Computed properties of PdIn2Si2 (P-3m1)

This crystal was modelled from PdAl2Ge2 (P-3m1; itself made from MgAl2C2 by substitution) by replacing Ge by Si, then replacing Al by In.

Method
We optimised the atoms and lattice with plane-wave LDA in VASP, keeping the symmetry. For comparison we relaxed it with the machine-learned potential PET-OMAD-S.

Computing times, on virtual CPUs of a shared server
Method | k-points | One run
LDA (VASP) | 12×12×5 | 71 s on 1 CPU
PET-OMAD-S | n/a | under 1 s on 1 CPU
One run is the wall time to compute the 5-atom cell from scratch, at fixed geometry with those k-points, plus any analysis of its bands, orbitals and charges, which differs between methods.

A machine-learned potential finds that this structure, once disturbed, distorts and gains at least 76 meV per atom. The density of states is a broadened average over interpolated bands, and can be 20% or more from the value at the Fermi level itself.

Structure
The crystal is trigonal (P-3m1). Its primitive cell in POSCAR format:
PdIn2Si2
1.0
3.6895 0 0
-1.8447 3.1952 0
0 0 8.3899
In Si Pd
2 2 1
Direct
0.6667 0.3333 0.1933
0.3333 0.6667 0.8067
0.3333 0.6667 0.4409
0.6667 0.3333 0.5591
0 0 0

Properties
Property | LDA | PET-OMAD-S
Formation energy (eV/atom) | 0.006 | 0.018
Volume per atom (Å³) | 19.78 | 20.09
Bulk modulus (GPa) | n/a | 68
Density of states at E_F (states/eV per atom) | 0.34 | n/a

It has no band gap in LDA.

Stability
At 0 K, PET-OMAD-S finds it unstable, with imaginary vibration in a supercell of 20 atoms (down to 49i cm⁻¹).